Trigonal Fe2Al2S5 from first principles

Fe2Al2S5 was modelled from Fe2Ga2S5 (P-3m1) by replacing Ga by Al.

Method
r2SCAN+rVV10: meta-GGA DFT (our DFT code), gave the structure
HSE06: hybrid DFT (our DFT code), at the r2SCAN+rVV10 geometry

Computing times, on virtual CPUs of a shared AMD EPYC server
Method | k-points | One run
r2SCAN+rVV10 (our DFT code) | 9×9×2 | 60 s on 1 CPU
r2SCAN+rVV10 (VASP) | 9×9×2 | not given
MVS (VASP) | 9×9×2 | not given
r2SCAN (our DFT code) | 9×9×2 | 35 s on 1 CPU
HSE06 (our DFT code) | 9×9×2 | 48 s on 6 CPUs
PBEsol+DMFT (w2dynamics) | 10×10×2 | not given
One run is the wall time to compute the 9-atom cell from scratch, at fixed geometry with those k-points, plus any analysis of its bands, orbitals and charges, which differs between methods. DMFT's k-points and times are for primitive cells, which can have fewer atoms, and one run covers its bands and all the iterations of its loop.

The formation energy's elemental references include the S8 molecule. Bulk Fe2Al2S5 was computed with parallel spins. At its relaxed geometry under rVV10, the lower of two antiparallel starts ends about 95 meV per magnetic atom lower, so the moment, gap and stability given are not the ground state's.

Structure
The crystal is trigonal (P-3m1). Its primitive cell in fractional coordinates:
a, b, c = 3.618, 3.618, 15.028 Å; α, β, γ = 90°, 90°, 120°
S 0 0 0
S 0.3333 0.6667 0.3918
S 0.6667 0.3333 0.6082
S 0.3333 0.6667 0.8181
S 0.6667 0.3333 0.1819
Fe 0.3333 0.6667 0.0945
Fe 0.6667 0.3333 0.9055
Al 0.3333 0.6667 0.6737
Al 0.6667 0.3333 0.3263

Stability
At 0 K, rVV10 in our DFT code finds it unstable in this magnetic order.

Properties
Property | Method and value
Band gap (eV) | r2SCAN+rVV10 gives 0.39, HSE06 gives 1.91
Formation energy (eV/atom) | r2SCAN+rVV10 gives −0.919
Spin moment per atom (μB) | r2SCAN+rVV10 gives 0.89, HSE06 gives 0.89
Volume per atom (Å³) | r2SCAN+rVV10 gives 18.92

In r2SCAN+rVV10 the valence edge is mainly Fe d; the conduction edge is mainly Fe d. In VASP, r2SCAN+rVV10 gives a band gap of 0.17 eV. Local-orbital LDA in the program CP2K has no result, as it didn't converge within the allowed steps. The hybrid HSE06 in the program VASP has no result, as it failed a test of convergence. Dynamical mean-field theory (PBEsol+DMFT in w2dynamics; U = 6.6 eV and J = 0.82 eV on Fe d; a static U of 3 eV on S p) describes the paramagnet at 600 K. Such results depend on U and J, and a gap is typically 0.6 eV off. The paramagnet is an insulator, whose states are 88% Fe d just below the gap and 3% just above. It has a gap of about 0.7 eV and unscreened d moments of up to 3.8 μB.